Trigonal HfZrW2N4 from first principles

HfZrW2N4 was modelled from HfMoN2 (P-3m1; itself made from MoN by substitution) by replacing Mo by W, then making a 1 + 1 superlattice of Hf and Zr (0001) planes.

PBE: plane-wave DFT (VASP), gave the structure
SevenNet-0: machine-learned potential, relaxed for itself

Computing times, on virtual CPUs of a shared server
Method | k-points | One run
PBE (VASP) | 15×15×3 | 3.4 min on 1 CPU
r2SCAN (VASP) | 15×15×3 | 2 min on 4 CPUs
SevenNet-0 | n/a | under 1 s on 1 CPU
One run is the wall time to compute the 8-atom cell from scratch, at fixed geometry with those k-points, plus any analysis of its bands, orbitals and charges, which differs between methods.

A machine-learned potential finds that this structure, once disturbed, distorts and gains at least 21 meV per atom. The density of states is a broadened average over interpolated bands, and can be 20% or more from the value at the Fermi level itself.

The crystal is trigonal (P-3m1). Its primitive cell in POSCAR format:
HfZrW2N4
1.0
2.9467 0 0
-1.4733 2.5519 0
0 0 11.8136
N W Zr Hf
4 2 1 1
Direct
0.6667 0.3333 0.1338
0.6667 0.3333 0.6285
0.3333 0.6667 0.3715
0.3333 0.6667 0.8662
0 0 0.251
0 0 0.749
0 0 0
0 0 0.5

Property | Method and value
Formation energy (eV/atom) | PBE gives −0.769, SevenNet-0 gives −0.846
Volume per atom (Å³) | PBE gives 11.10, SevenNet-0 gives 10.82
Bulk modulus (GPa) | SevenNet-0 gives 385
Density of states within 0.4 eV of E_F (states/eV per atom) | PBE gives 0.32

It has no band gap in PBE.

At 0 K, SevenNet-0 finds it unstable, with imaginary vibration in a supercell of 32 atoms (down to 80i cm⁻¹).